Computed properties of HfSnPtS6 (P312)

The starting structure is that of SnS2 (P-3m1), with 1/3 of the Sn replaced by Pt and 1/3 of the Sn replaced by Hf in one ordered arrangement.

Method
Structure relaxed by r2SCAN+rVV10 in our DFT code. Also run on that structure: the hybrid HSE06 (our DFT code). Relaxed separately: rVV10 (our DFT code).

Computing times, on virtual CPUs of a shared AMD EPYC server
Method | k-points | One run
r2SCAN+rVV10 (our DFT code) | 5×5×4 | 49 s on 1 CPU
r2SCAN+rVV10 (VASP) | 5×5×4 | not given
rVV10 (our DFT code) | 5×5×4 | 38 s on 1 CPU
r2SCAN (VASP) | 5×5×4 | not given
HSE06 (our DFT code) | 3×3×2 | 48 s on 1 CPU
r2SCANh (our DFT code) | 3×3×2 | 48 s on 1 CPU
One run is the wall time to compute the 9-atom cell from scratch, at fixed geometry with those k-points, plus any analysis of its bands, orbitals and charges, which differs between methods.

Spin-orbit coupling is left out of the properties listed below, though the crystal holds Pt. The formation energy's elemental references include the S8 molecule.

Structure
The crystal is trigonal (P312). Its primitive cell in POSCAR format:
HfSnPtS6
1.0
6.2089 0 0
-3.1045 5.3771 0
0 0 5.9772
S Sn Hf Pt
6 1 1 1
Direct
0.9805 0.3335 0.2369
0.3531 0.3335 0.7631
0.6665 0.6469 0.2369
0.9805 0.6469 0.7631
0.3531 0.0195 0.2369
0.6665 0.0195 0.7631
0.3333 0.6667 0
0 0 0
0.6667 0.3333 0

Properties
Property | r2SCAN+rVV10 | HSE06 | rVV10
Band gap (eV) | 1.60 | 2.18 | 0.92
Formation energy (eV/atom) | −0.930 | n/a | −0.822
Volume per atom (Å³) | 22.17 | n/a | 22.57
Harmonic-mean electron mass (m_e) | n/a | n/a | 0.709
Harmonic-mean hole mass (m_e) | n/a | n/a | 0.74

In r2SCAN+rVV10 the gap is indirect; the valence edge is mainly S p. Local-orbital vdW-DF in the program SIESTA disagrees on the harmonic-mean hole mass, giving 1.39 m_e. BEEF-vdW in the program VASP disagrees on the harmonic-mean electron mass, giving 1.271 m_e.

Stability
At 0 K, r2SCAN+rVV10 finds no imaginary vibration at the zone centre, though rVV10 finds almost no stiffness against one strain.